Relaxed structures from a DFT study of interstitial Pd in SnO2 (P42/mnm)

They can include metastable forms and reference structures, such as a clean host or a free molecule. Learned potentials proposed many of the starting structures, and made any amorphous part.

A periodic cell (O48PdSn24, charge +4), relaxed in DD-RSH-CAM:
73
Lattice="9.5187 0 0 0 9.5187 0 0 0 9.6027" pbc="T T T"
Pd 2.392 0.003 0.001
Sn 9.174 0.075 0
O 6.339 1.471 0
O 1.336 1.602 -0.001
O 3.313 3.316 0
O 8.1 3.272 0
Sn 4.813 4.753 0
Sn 9.488 4.771 0
O 1.469 6.209 0
O 6.201 6.253 0
O 3.446 7.923 0
O 7.961 8.054 0
Sn 5.127 9.45 0
O 3.648 0.776 1.336
O 1.135 8.748 1.336
Sn 7.148 2.454 1.635
Sn 2.385 2.561 1.643
O 0.925 3.915 1.611
O 5.706 3.864 1.603
O 3.857 5.61 1.61
O 8.596 5.661 1.602
Sn 2.398 6.965 1.643
Sn 7.154 7.071 1.636
O 8.567 0.927 1.665
O 5.734 8.597 1.665
Sn 0.023 0.065 3.235
O 1.489 1.486 3.161
O 6.128 1.472 3.16
O 3.375 3.27 3.221
O 8.057 3.278 3.232
Sn 4.808 4.774 3.228
Sn 9.492 4.752 3.229
O 6.243 6.247 3.232
O 1.407 6.255 3.221
O 3.294 8.039 3.161
O 8.174 8.052 3.16
Sn 4.759 9.46 3.234
O 3.806 0.855 4.801
O 8.572 0.928 4.802
Sn 7.084 2.349 4.802
Sn 2.396 2.378 4.801
O 0.945 3.841 4.801
O 5.701 3.846 4.801
O 3.837 5.683 4.801
O 8.6 5.679 4.801
Sn 2.387 7.147 4.801
Sn 7.218 7.175 4.801
O 5.729 8.597 4.801
O 0.977 8.67 4.801
Sn 0.024 0.065 6.368
O 1.488 1.486 6.442
O 6.128 1.473 6.443
O 3.376 3.27 6.382
O 8.058 3.278 6.371
Sn 4.808 4.773 6.374
Sn 9.493 4.752 6.374
O 6.243 6.247 6.371
O 1.407 6.255 6.382
O 3.294 8.039 6.442
O 8.173 8.053 6.443
Sn 4.76 9.46 6.368
O 8.568 0.927 7.937
O 5.734 8.598 7.938
Sn 7.148 2.454 7.967
Sn 2.385 2.561 7.96
O 0.926 3.915 7.992
O 5.706 3.864 8.001
O 3.857 5.61 7.992
O 8.596 5.661 8
Sn 2.398 6.964 7.96
Sn 7.153 7.07 7.967
O 3.647 0.776 8.266
O 1.134 8.749 8.267

A periodic cell (O48PdSn24, charge +3, net moment 1 μB), relaxed in DD-RSH-CAM:
73
Lattice="9.5187 0 0 0 9.5187 0 0 0 9.6027" pbc="T T T"
Pd 2.392 0.003 0
Sn 9.201 0.048 0.008
O 6.346 1.472 0
O 1.348 1.602 0.001
O 3.317 3.314 0.001
O 8.099 3.284 0
Sn 4.801 4.76 0
Sn 9.499 4.765 0
O 1.466 6.211 -0.001
O 6.202 6.241 0.001
O 3.434 7.923 -0.001
O 7.955 8.053 0
O 3.736 0.825 1.423
O 1.012 8.679 1.457
Sn 7.152 2.449 1.634
Sn 2.397 2.537 1.642
O 0.937 3.911 1.614
O 5.702 3.861 1.6
O 3.841 5.616 1.613
O 8.598 5.666 1.601
Sn 2.376 6.99 1.644
Sn 7.147 7.078 1.635
O 5.731 8.598 1.648
O 8.565 0.932 1.654
Sn 0.041 0.023 3.212
O 1.489 1.485 3.16
O 6.153 1.477 3.17
O 3.36 3.286 3.224
O 8.065 3.288 3.227
Sn 4.805 4.768 3.226
Sn 9.493 4.759 3.227
O 1.424 6.236 3.232
O 6.233 6.239 3.227
O 3.291 8.039 3.161
O 8.138 8.049 3.176
Sn 4.741 9.494 3.211
O 3.806 0.876 4.797
O 8.604 0.914 4.801
Sn 7.113 2.341 4.799
Sn 2.382 2.371 4.799
O 0.937 3.839 4.801
O 5.709 3.843 4.8
O 3.845 5.686 4.801
O 8.592 5.682 4.803
Sn 2.4 7.154 4.805
Sn 7.188 7.184 4.803
O 0.977 8.649 4.805
O 5.698 8.611 4.802
Sn 0.041 0.03 6.393
O 1.492 1.486 6.442
O 6.164 1.476 6.427
O 3.359 3.289 6.371
O 8.068 3.286 6.376
Sn 4.807 4.766 6.375
Sn 9.496 4.758 6.377
O 1.422 6.239 6.378
O 6.237 6.237 6.376
O 3.293 8.04 6.444
O 8.148 8.048 6.433
Sn 4.742 9.502 6.39
O 5.736 8.593 7.948
O 8.57 0.927 7.955
Sn 7.154 2.447 7.968
Sn 2.407 2.535 7.958
O 0.941 3.908 7.99
O 5.703 3.859 8.002
O 3.845 5.614 7.989
O 8.599 5.664 8.003
Sn 2.386 6.988 7.961
Sn 7.149 7.076 7.969
O 3.771 0.846 8.145
O 1.047 8.7 8.181
Sn 5.099 9.476 9.595

A periodic cell (O48PdSn24, charge +2), relaxed in DD-RSH-CAM:
73
Lattice="9.5187 0 0 0 9.5187 0 0 0 9.6027" pbc="T T T"
O 6.345 1.474 0
O 1.345 1.625 0.006
O 3.318 3.318 0.004
Sn 4.792 4.762 0.003
O 6.211 6.224 0.003
O 7.956 8.05 0.002
Sn 9.259 0.01 0.065
O 3.719 0.838 1.413
Sn 7.154 2.444 1.626
Sn 2.372 2.518 1.631
O 0.926 3.91 1.619
O 5.693 3.854 1.599
O 3.823 5.634 1.611
O 8.6 5.68 1.606
Sn 2.336 7.029 1.646
Sn 7.135 7.094 1.635
O 0.803 8.518 1.623
O 5.71 8.618 1.602
O 8.567 0.946 1.667
O 1.479 1.468 3.165
O 6.167 1.476 3.167
O 3.339 3.29 3.211
O 8.063 3.303 3.219
Sn 4.781 4.769 3.214
Sn 9.496 4.772 3.23
O 6.219 6.227 3.218
O 3.279 8.057 3.162
O 8.056 8.063 3.213
Sn 0.017 9.508 3.238
Sn 4.744 9.5 3.18
O 1.454 6.206 3.256
O 3.822 0.898 4.764
O 8.624 0.922 4.817
Sn 2.373 2.366 4.788
Sn 7.139 2.357 4.791
O 0.924 3.828 4.8
O 5.705 3.839 4.79
O 3.859 5.697 4.803
O 8.596 5.686 4.813
Sn 2.409 7.159 4.814
Sn 7.162 7.167 4.811
O 0.961 8.627 4.839
O 5.678 8.603 4.786
O 3.329 3.319 6.347
Sn 0.04 0.024 6.424
Sn 4.766 0.016 6.366
O 1.504 1.469 6.441
O 6.246 1.462 6.389
O 8.082 3.298 6.385
Sn 0.001 4.756 6.389
Sn 4.805 4.753 6.372
O 1.443 6.235 6.391
O 6.239 6.222 6.384
O 8.133 8.049 6.436
O 3.304 8.056 6.438
O 5.734 8.579 7.936
O 8.59 0.906 8.001
O 3.98 1.007 7.98
Sn 7.166 2.43 7.969
Sn 2.447 2.497 7.957
O 5.701 3.845 7.997
O 0.96 3.893 7.992
O 3.857 5.614 7.984
O 8.608 5.67 8.004
Sn 2.41 7.006 7.971
Sn 7.147 7.082 7.978
O 1.062 8.687 8.187
Sn 5.041 9.515 9.538
Pd 2.39 0.004 9.601
O 8.091 3.301 9.6
Sn 9.509 4.763 9.6
O 1.464 6.207 9.599
O 3.436 7.902 9.595

A periodic cell (O48PdSn24, charge +1, net moment 1 μB), relaxed in DD-RSH-CAM:
73
Lattice="9.5187 0 0 0 9.5187 0 0 0 9.6027" pbc="T T T"
Pd 2.392 0.003 0.002
Sn 9.315 0.002 0.021
O 6.33 1.468 0.001
O 1.293 1.712 0.003
O 3.322 3.32 0.002
O 8.082 3.308 -0.001
Sn 4.786 4.765 0.001
Sn 9.514 4.76 -0.001
O 6.219 6.216 0.001
O 8.578 0.926 1.636
O 3.874 0.955 1.565
Sn 7.16 2.425 1.623
Sn 2.389 2.492 1.627
O 5.698 3.844 1.601
O 0.939 3.913 1.624
O 3.833 5.616 1.62
O 8.602 5.685 1.605
Sn 2.369 7.039 1.631
Sn 7.14 7.106 1.626
O 0.823 8.511 1.62
O 5.72 8.613 1.616
Sn 4.757 0.014 3.194
O 1.478 1.464 3.17
O 6.223 1.472 3.197
O 3.316 3.308 3.227
O 8.075 3.308 3.212
Sn 4.782 4.753 3.215
Sn 9.512 4.776 3.222
O 1.471 6.207 3.241
O 6.221 6.217 3.209
O 3.295 8.062 3.166
O 8.053 8.06 3.214
Sn 0.015 9.505 3.22
O 3.829 0.913 4.79
O 8.632 0.921 4.808
Sn 2.367 2.366 4.798
Sn 7.159 2.369 4.799
O 0.914 3.827 4.803
O 5.704 3.836 4.799
O 3.869 5.698 4.8
O 8.597 5.689 4.804
Sn 2.416 7.16 4.805
Sn 7.142 7.155 4.804
O 0.954 8.612 4.813
O 5.67 8.604 4.794
Sn 4.767 0.02 6.383
O 1.488 1.463 6.437
O 6.248 1.465 6.39
O 3.312 3.318 6.362
O 8.079 3.308 6.393
Sn 4.789 4.748 6.381
Sn 0 4.771 6.388
O 1.466 6.217 6.376
O 6.226 6.217 6.391
O 3.305 8.061 6.433
O 8.078 8.053 6.405
Sn 0.026 9.511 6.408
O 8.581 0.913 7.987
O 3.959 1.014 7.983
Sn 7.161 2.419 7.977
Sn 2.414 2.486 7.972
O 5.699 3.841 7.998
O 0.95 3.908 7.983
O 3.843 5.612 7.979
O 8.603 5.681 8.002
Sn 2.393 7.033 7.976
Sn 7.141 7.1 7.979
O 0.909 8.572 8.038
O 5.723 8.599 7.966
Sn 4.987 0.005 9.582
O 1.46 6.205 9.601
O 3.49 7.811 9.599
O 7.972 8.057 9.602

A periodic cell (O48PdSn24), relaxed in DD-RSH-CAM:
73
Lattice="9.5187 0 0 0 9.5187 0 0 0 9.6027" pbc="T T T"
Sn 0.011 0.006 0.001
Sn 4.768 0.035 0.008
O 6.256 1.443 0.039
O 1.459 1.453 0.003
O 3.265 3.306 0.005
Sn 4.769 4.742 0
O 1.504 6.233 0.004
O 8.065 8.091 0.019
O 3.835 0.942 1.59
O 8.637 0.951 1.59
Sn 2.368 2.397 1.591
Sn 7.181 2.412 1.588
O 0.905 3.849 1.589
O 5.703 3.846 1.591
O 3.876 5.689 1.591
O 8.608 5.699 1.591
Sn 2.412 7.149 1.591
Sn 7.124 7.131 1.59
O 0.94 8.604 1.59
O 5.669 8.592 1.59
O 6.259 1.439 3.137
Sn 0.012 0.006 3.179
Sn 4.767 0.034 3.172
O 1.459 1.452 3.177
O 3.263 3.309 3.174
O 8.069 3.324 3.212
Sn 4.769 4.744 3.182
Sn 0.026 4.786 3.187
O 1.508 6.231 3.177
O 6.24 6.228 3.214
O 3.325 8.083 3.184
O 8.065 8.09 3.162
O 5.55 3.663 4.699
O 5.72 8.711 4.749
O 3.841 0.932 4.788
O 8.612 0.925 4.783
Sn 2.374 2.347 4.766
Sn 7.114 2.331 4.756
O 0.95 3.825 4.782
O 3.812 5.665 4.765
O 8.768 5.78 4.778
Sn 2.408 7.179 4.772
Sn 7.159 7.246 4.77
O 0.938 8.612 4.782
Sn 0.026 0.018 6.391
Sn 4.776 0.006 6.392
O 1.461 1.453 6.391
O 6.241 1.454 6.391
O 3.21 3.273 6.392
O 8.079 3.293 6.386
Sn 4.563 4.707 6.395
Sn 0.174 4.789 6.391
Pd 6.957 5.063 6.377
O 1.57 6.235 6.392
O 5.934 6.733 6.399
O 3.316 8.093 6.392
O 8.107 8.105 6.392
O 3.84 0.933 7.994
O 8.614 0.927 7.999
Sn 2.372 2.347 8.016
Sn 7.116 2.334 8.024
O 0.947 3.826 8.002
O 3.808 5.663 8.023
O 8.758 5.779 8.005
Sn 2.407 7.179 8.012
Sn 7.159 7.245 8.016
O 0.937 8.613 8.002
O 5.72 8.713 8.034
O 5.555 3.671 8.081
O 8.068 3.326 9.569
Sn 0.023 4.788 9.596
O 6.241 6.226 9.571
O 3.325 8.084 9.599

A periodic cell (O48PdSn24, charge +2, net moment 2 μB), relaxed in DD-RSH-CAM:
73
Lattice="9.5187 0 0 0 9.5187 0 0 0 9.6027" pbc="T T T"
Pd 2.391 0.003 0
Sn 9.242 0.06 0
O 6.333 1.461 0
O 1.269 1.707 0
O 3.321 3.312 0
O 8.089 3.293 0
Sn 4.793 4.763 0
Sn 9.508 4.761 0
O 1.461 6.213 0
O 6.212 6.231 0
O 3.513 7.817 0
O 7.968 8.064 0
Sn 5.059 9.464 0
O 3.807 0.874 1.497
O 0.976 8.651 1.497
Sn 7.151 2.436 1.63
Sn 2.384 2.515 1.629
O 0.943 3.926 1.624
O 5.702 3.852 1.599
O 3.838 5.598 1.624
O 8.599 5.673 1.599
Sn 2.398 7.01 1.629
Sn 7.15 7.088 1.63
O 8.558 0.924 1.651
O 5.743 8.601 1.652
Sn 0.04 0.006 3.206
Sn 4.744 0 3.206
O 1.48 1.481 3.166
O 6.181 1.48 3.188
O 3.341 3.287 3.224
O 8.07 3.298 3.22
Sn 4.798 4.753 3.224
Sn 9.503 4.772 3.224
O 1.442 6.238 3.224
O 6.231 6.227 3.22
O 3.303 8.044 3.166
O 8.12 8.045 3.187
O 3.809 0.89 4.801
O 8.615 0.91 4.801
Sn 7.137 2.35 4.802
Sn 2.374 2.373 4.801
O 0.931 3.843 4.802
O 5.709 3.836 4.801
O 3.852 5.682 4.801
O 8.593 5.689 4.801
Sn 2.409 7.152 4.801
Sn 7.164 7.175 4.801
O 0.974 8.635 4.802
O 5.687 8.615 4.801
Sn 0.039 0.006 6.397
Sn 4.743 0 6.397
O 1.48 1.481 6.437
O 6.181 1.48 6.415
O 3.341 3.287 6.379
O 8.071 3.297 6.383
Sn 4.798 4.753 6.379
Sn 9.503 4.772 6.379
O 1.442 6.238 6.378
O 6.231 6.227 6.383
O 3.303 8.044 6.438
O 8.12 8.045 6.415
O 8.558 0.924 7.951
Sn 7.151 2.436 7.973
Sn 2.385 2.515 7.974
O 0.944 3.927 7.979
O 5.702 3.852 8.004
O 3.839 5.599 7.979
O 8.599 5.673 8.004
Sn 2.398 7.01 7.974
Sn 7.15 7.089 7.973
O 5.743 8.601 7.951
O 3.807 0.875 8.105
O 0.976 8.651 8.106
